Computed properties of NbV2P (Cmcm)

The starting structure is a calculated one from the Alexandria database (agm005738686).

r2SCAN: meta-GGA DFT (VASP), gave the structure
PBEsol: plane-wave DFT (GPAW), relaxed for itself
PET-OMat-S: machine-learned potential, relaxed for itself
optPBE-vdW: plane-wave DFT (VASP), at the r2SCAN geometry

Computing times, on virtual CPUs of a shared Intel Xeon server
Method | k-points | One run
r2SCAN (VASP) | 12×12×5 | not given
r2SCAN (GPAW) | 12×12×5 | 6.9 min on 8 CPUs
PBEsol (GPAW) | 12×12×5 | 2.3 min on 8 CPUs
optPBE-vdW (VASP) | 12×12×5 | not given
PET-OMat-S | n/a | under 1 s on 1 CPU
PBEsol+DMFT (w2dynamics) | 12×12×6 | not given
One run is the wall time to compute the 8-atom cell from scratch, at fixed geometry with those k-points, plus any analysis of its bands, orbitals and charges, which differs between methods. DMFT's k-points and times are for primitive cells, which can have fewer atoms, and one run covers its bands and all the iterations of its loop.

The formation energy's elemental references include orthorhombic P. optPBE-vdW is a nonlocal van der Waals functional whose exchange was fitted to molecular dimers. The density of states is a broadened average over interpolated bands, and can be 20% or more from the value at the Fermi level itself.

Property | r2SCAN | PBEsol | PET-OMat-S | optPBE-vdW
Formation energy (eV/atom) | −0.782 | −0.766 | −0.704 | n/a
Volume per atom (Å³) | 13.99 | 13.76 | 14.21 | n/a
Bulk modulus (GPa) | n/a | n/a | 193 | n/a
Density of states at E_F (states/eV per atom) | 0.55 | 0.62 | n/a | 0.62

It has no band gap in r2SCAN, and the states at the Fermi level are mainly V d and Nb d. Dynamical mean-field theory (PBEsol+DMFT in w2dynamics; U = 3 eV and J = 0.48 eV on Nb d; U = 4.9 eV and J = 0.64 eV on V d; a static U of 2 eV on P p) describes the paramagnet at 600 K. Such results depend on U and J, and some true Mott insulators stay metals. The paramagnet is a Fermi liquid. It has a mass enhancement of 1.2 and no large unscreened d moment.

At 0 K, PET-OMat-S finds no imaginary vibration in a supercell of 64 atoms.

data_NbV2P
_symmetry_space_group_name_H-M 'Cmcm'
_symmetry_Int_Tables_number 63
_cell_length_a 3.3
_cell_length_b 9.225
_cell_length_c 7.354
_cell_angle_alpha 90
_cell_angle_beta 90
_cell_angle_gamma 90
loop_
_atom_site_label
_atom_site_fract_x
_atom_site_fract_y
_atom_site_fract_z
P1 0 0.2421 0.25
V1 0 0.649 0.0522
Nb1 0 0.0429 0.75